Relaxed structures: CuBiS2

In CuBiS2, every Cu atom was replaced by Li, Ag or Au. Each began in the structure of CuBiS2, and the atoms and the lattice relaxed within its symmetry.

AgBiS2 (Amm2), unstable to distortion according to a learned potential, relaxed in PBEsol (GPAW):
{"group": "Amm2", "cell": {"a": 3.865, "b": 3.656, "c": 12.425}, "sites": [["Ag", "2a", 0, 0, 0.1409], ["Bi", "2b", 0.5, 0, 0.9245], ["S", "2a", 0, 0, 0.3406], ["S", "2b", 0.5, 0, 0.594]]}
